Relaxed structures: SnSSe

One point defect at a time was put into SnSSe: Se vacancy; S-on-Sn antisite. The perfect cell has 24 atoms. Its lattice was held, and the atoms relaxed.

SnSSe (P21/m), relaxed in PBE+D3 (CP2K):
{"group": "P2_1/m", "cell": {"a": 5.995, "b": 3.807, "c": 6.576, "beta": 90.59}, "sites": [["S", "2e", 0.2469, 0.25, 0.5819], ["Se", "2e", 0.2686, 0.75, 0.0889], ["Sn", "2e", 0.0051, 0.75, 0.7464]]}

A neutral Se vacancy in SnSSe (P21/m), 24-atom cell, relaxed in PBE+D3(BJ) (VASP):
23
Lattice="-5.8982 0 6.4649 5.9546 0 6.521 -5.9264 7.5154 -0.028" pbc="T T T"
Sn 0.032 0.939 1.669
S -4.301 3.017 2.799
S -4.556 6.592 2.809
S -1.555 4.858 3.721
S -1.475 0.939 3.844
Sn -5.847 2.773 4.789
Sn -0.314 3.02 4.814
Sn -6.24 6.374 4.786
Se 1.597 4.565 5.943
Se -4.33 4.83 5.915
Se -4.216 0.939 5.968
Se -7.468 2.788 6.99
Se -7.563 6.563 7.049
Se -1.542 6.606 7.018
Se -1.637 2.831 7.078
Sn 0.506 0.939 7.963
Sn -5.877 4.744 8.115
Sn 0.05 4.651 8.143
S -4.528 2.803 9.302
S -4.273 6.377 9.292
S -1.187 0.939 10.067
S -1.527 4.536 10.214
Sn -5.819 6.622 11.282

A neutral Se vacancy in SnSSe (P21/m), 24-atom cell, relaxed in PBE+D3 (CP2K):
23
Lattice="-5.9623 0 6.5438 6.0279 0 6.6084 -5.9951 7.6143 -0.0323" pbc="T T T"
Sn 0.035 0.952 1.682
S -4.357 3.071 2.84
S -4.609 6.681 2.83
S -1.569 4.918 3.769
S -1.486 0.952 3.889
Sn -6.311 6.451 4.834
Sn -5.911 2.812 4.852
Sn -0.316 3.067 4.866
Se -4.274 0.952 6.034
Se 1.606 4.627 6.019
Se -4.389 4.891 5.986
Se -7.54 2.826 7.077
Se -7.619 6.656 7.123
Se -1.545 6.692 7.109
Se -1.624 2.862 7.156
Sn 0.507 0.952 8.104
Sn 0.054 4.714 8.24
Sn -5.941 4.804 8.208
S -4.576 2.837 9.406
S -4.324 6.447 9.416
S -1.206 0.952 10.226
S -1.537 4.599 10.345
Sn -5.878 6.706 11.428

A neutral S-on-Sn antisite in SnSSe (P21/m), 24-atom cell, relaxed in PBE+D3(BJ) (VASP):
24
Lattice="-5.8982 0 6.4649 5.9546 0 6.521 -5.9264 7.5154 -0.028" pbc="T T T"
Sn 0.055 0.963 1.715
S -4.474 2.818 2.679
S -4.455 6.534 2.683
S -1.417 0.971 3.811
S -1.417 4.665 3.811
Sn -5.928 2.818 4.828
Sn -5.976 6.589 4.799
S 0.099 2.818 4.905
Se -4.305 0.907 5.915
Se 1.586 1.061 5.86
Se 1.586 4.576 5.86
Se -4.305 4.729 5.915
Se -1.515 2.818 6.89
Se -7.506 6.539 7.038
Se -7.476 2.818 7.055
Se -1.579 6.613 7.066
Sn 0.031 0.948 8.129
Sn 0.031 4.688 8.129
Sn -5.844 4.673 8.18
S -4.427 6.617 9.176
S -4.374 2.818 9.258
S -1.44 0.959 10.252
S -1.44 4.677 10.252
Sn -5.948 6.563 11.292

A neutral S-on-Sn antisite in SnSSe (P21/m), 24-atom cell, relaxed in PBE+D3 (CP2K):
24
Lattice="-5.9623 0 6.5438 6.0279 0 6.6084 -5.9951 7.6143 -0.0323" pbc="T T T"
Sn 0.055 0.976 1.729
S -4.524 2.855 2.71
S -4.508 6.625 2.714
S -1.427 0.99 3.86
S -1.427 4.721 3.86
Sn -5.993 2.855 4.887
Sn -6.039 6.68 4.861
S 0.085 2.855 4.96
Se 1.593 1.072 5.935
Se 1.593 4.639 5.935
Se -4.364 0.921 5.986
Se -4.364 4.789 5.986
Se -1.519 2.855 6.991
Se -7.545 2.855 7.14
Se -7.572 6.632 7.127
Se -1.577 6.693 7.159
Sn 0.042 0.963 8.229
Sn 0.042 4.748 8.229
Sn -5.907 4.735 8.273
S -4.475 6.7 9.29
S -4.432 2.855 9.372
S -1.443 0.969 10.384
S -1.443 4.742 10.384
Sn -6.007 6.645 11.437
